Crystal record: Sr2Au2Ge3 (Cmcm)

The starting structure is a calculated one from the Alexandria database (agm005553333).

How was it computed?
Structure relaxed by r2SCAN in our DFT code. Also run on that structure: the hybrid HSE06 (our DFT code). Relaxed separately: PBEsol (our DFT code) and the machine-learned potential PET-OMat-S.

Computing times, on virtual CPUs of a shared AMD EPYC server
Method | k-points | One run
r2SCAN (our DFT code) | 7×5×7 | 79 s on 2 CPUs
r2SCAN (VASP) | 7×5×7 | not given
PBEsol (our DFT code) | 7×5×7 | 81 s on 1 CPU
r2SCAN+SOC (our DFT code) | 7×5×7 | 1.8 min on 6 CPUs
r2SCAN-L (VASP) | 7×5×7 | not given
mBEEF (VASP) | 7×5×7 | not given
HSE06 (our DFT code) | 7×5×7 | 58 s on 16 CPUs
PET-OMat-S | n/a | under 1 s on 1 CPU
One run is the wall time to compute the 14-atom cell from scratch, at fixed geometry with those k-points, plus any analysis of its bands, orbitals and charges, which differs between methods.

HSE06 tends to make a metal's bands too wide and its moments too large, so a GGA is often nearer to measurement. The density of states is a broadened average over interpolated bands, and can be 20% or more from the value at the Fermi level itself.

What does the calculation predict?
Property | r2SCAN | HSE06 | PBEsol | PET-OMat-S
Formation energy (eV/atom) | −0.592 | n/a | −0.582 | −0.554
Volume per atom (Å³) | 23.02 | n/a | 22.34 | 23.74
Density of states within 0.4 eV of E_F (states/eV per atom) | 0.31 | 0.26 | 0.34 | n/a
Highest phonon at Γ (cm⁻¹) | n/a | n/a | 263 | 243

It has no band gap in r2SCAN. It has none in HSE06 either.

What is known of its stability?
At 0 K, PBEsol finds it unstable, with imaginary vibration at the zone centre (down to 27i cm⁻¹).

Where are the atoms?
data_Sr2Au2Ge3
_symmetry_space_group_name_H-M 'Cmcm'
_symmetry_Int_Tables_number 63
_cell_length_a 4.645
_cell_length_b 19.427
_cell_length_c 7.142
_cell_angle_alpha 90
_cell_angle_beta 90
_cell_angle_gamma 90
loop_
_atom_site_label
_atom_site_fract_x
_atom_site_fract_y
_atom_site_fract_z
Ge1 0 0.2283 0.75
Ge2 0 0.5564 0.0773
Sr1 0 0.0602 0.75
Sr2 0 0.1596 0.25
Au1 0 0.3172 0.055